Computed properties of Mg7InSn2 (I4/mmm)

The starting structure is a calculated one from the Alexandria database (agm005870023).

How was it computed?
The geometry is from r2SCAN (our DFT code, 500 eV cutoff) under symmetry constraints. Values from PBEsol (our DFT code), the machine-learned potential PET-OMat-S and r2SCAN+D3(BJ) (our DFT code) follow a separate relaxation.

Computing times, on virtual CPUs of a shared Intel Xeon server
Method | k-points | One run
r2SCAN (our DFT code) | 7×7×7 | 2.1 min on 1 CPU
r2SCAN (VASP) | 7×7×7 | not given
PBEsol (our DFT code) | 7×7×7 | 1.8 min on 1 CPU
MS-B86bl (VASP) | 7×7×7 | not given
r2SCAN+D3(BJ) (our DFT code) | 7×7×7 | 77 s on 1 CPU
HSE06 (our DFT code) | 7×7×7 | 94 s on 12 CPUs
PET-OMat-S | n/a | under 1 s on 1 CPU
One run is the wall time to compute the 10-atom cell from scratch, at fixed geometry with those k-points, plus any analysis of its bands, orbitals and charges, which differs between methods.

The density of states is a broadened average over interpolated bands, and can be 20% or more from the value at the Fermi level itself.

Where are the atoms?
Tetragonal, I4/mmm (No. 139), with a = 4.815 Å, c = 21.011 Å
Mg 2a (0, 0, 0), 4d (0, 1/2, 1/4), 8g (0, 1/2, 0.0891)
In 2b (0, 0, 1/2)
Sn 4e (0, 0, 0.1699)

What is known of its stability?
At 0 K, PBEsol finds no imaginary vibration at the zone centre.

What does the calculation predict?
Property | r2SCAN | PBEsol | PET-OMat-S | r2SCAN+D3(BJ)
Formation energy (eV/atom) | −0.151 | −0.129 | −0.108 | −0.155
Volume per atom (Å³) | 24.36 | 24.19 | 24.93 | 23.83
Bulk modulus (GPa) | n/a | 42 | 40 | n/a
Density of states at E_F (states/eV per atom) | 0.19 | 0.25 | n/a | 0.19
Shear modulus (GPa) | n/a | 17 | 16 | n/a
Debye temperature from elasticity (K) | n/a | 250 | 246 | n/a
Highest phonon at Γ (cm⁻¹) | n/a | 259 | 247 | n/a

It has no band gap in r2SCAN. It has none in HSE06 either.